Relaxed structures: RuIr2NiAl4

The amount of Fe in RuIr2NiAl4 was varied, by putting it in place of one Al atom (next to 4 Ir, 1 Ni and 3 Ru) in cells of 56, 32 and 8 atoms. In each cell the atoms and the lattice relaxed.

Fe substituting for Al (next to 4 Ir, 1 Ni and 3 Ru) in RuIr2NiAl4 (R-3m), 3.57% Fe, spin-polarized, relaxed in PBEsol:
{"group": "R3", "cell": {"a": 11.081, "c": 20.445}, "sites": [["Al", "3a", 0, 0, 0.0888], ["Al", "3a", 0, 0, 0.3393], ["Al", "3a", 0, 0, 0.5903], ["Al", "9b", 0.0473, 0.8114, 0.7561], ["Al", "9b", 0.0474, 0.8093, 0.2564], ["Al", "9b", 0.0476, 0.8094, 0.5056], ["Al", "9b", 0.0476, 0.8099, 0.006], ["Al", "9b", 0.1427, 0.4288, 0.8388], ["Al", "9b", 0.1428, 0.4285, 0.0893], ["Al", "9b", 0.1431, 0.4288, 0.3394], ["Al", "9b", 0.1434, 0.4292, 0.5897], ["Fe", "3a", 0, 0, 0.8374], ["Ir", "3a", 0, 0, 0.4627], ["Ir", "3a", 0, 0, 0.966], ["Ir", "9b", 0.0469, 0.8088, 0.129], ["Ir", "9b", 0.0478, 0.8091, 0.6327], ["Ir", "9b", 0.1422, 0.4276, 0.4629], ["Ir", "9b", 0.1429, 0.4289, 0.9661], ["Ni", "3a", 0, 0, 0.7138], ["Ni", "9b", 0.0473, 0.8094, 0.381], ["Ni", "9b", 0.1424, 0.4282, 0.7144], ["Ru", "3a", 0, 0, 0.2141], ["Ru", "9b", 0.0477, 0.8107, 0.8809], ["Ru", "9b", 0.1432, 0.4286, 0.2142]]}

Fe substituting for Al (next to 4 Ir, 1 Ni and 3 Ru) in RuIr2NiAl4 (R-3m), 6.25% Fe, spin-polarized, relaxed in PBEsol:
{"group": "R3m", "cell": {"a": 8.375, "c": 20.441}, "sites": [["Al", "3a", 0, 0, 0.1249], ["Al", "3a", 0, 0, 0.3757], ["Al", "3a", 0, 0, 0.8745], ["Al", "9b", 0.0005, 0.5002, 0.3756], ["Al", "9b", 0.1668, 0.3335, 0.4586], ["Al", "9b", 0.1668, 0.3336, 0.9579], ["Al", "9b", 0.1678, 0.3357, 0.2084], ["Fe", "3a", 0, 0, 0.6233], ["Ir", "3a", 0, 0, 0.2483], ["Ir", "3a", 0, 0, 0.7517], ["Ir", "9b", 0.0002, 0.5001, 0.7516], ["Ir", "9b", 0.1669, 0.3339, 0.5819], ["Ni", "3a", 0, 0, 0.4994], ["Ni", "9b", 0.1673, 0.3345, 0.8335], ["Ru", "3a", 0, 0, 0.9994], ["Ru", "9b", 0.1677, 0.3354, 0.3333]]}

Fe substituting for Al (next to 4 Ir, 1 Ni and 3 Ru) in RuIr2NiAl4 (R-3m), 25% Fe, spin-polarized, relaxed in PBEsol:
8
Lattice="-2.0886 3.6175 0 2.0886 3.6175 0 -2.0886 -1.2058 -6.8204" pbc="T T T"
Ni -2.089 -1.206 -6.82
Al -2.089 1.206 -5.97
Ir -2.089 3.618 -5.132
Fe 0 2.412 -4.29
Ru -2.089 1.206 -3.422
Al -2.089 3.618 -2.545
Ir 0 2.412 -1.675
Al 0 4.823 -0.839
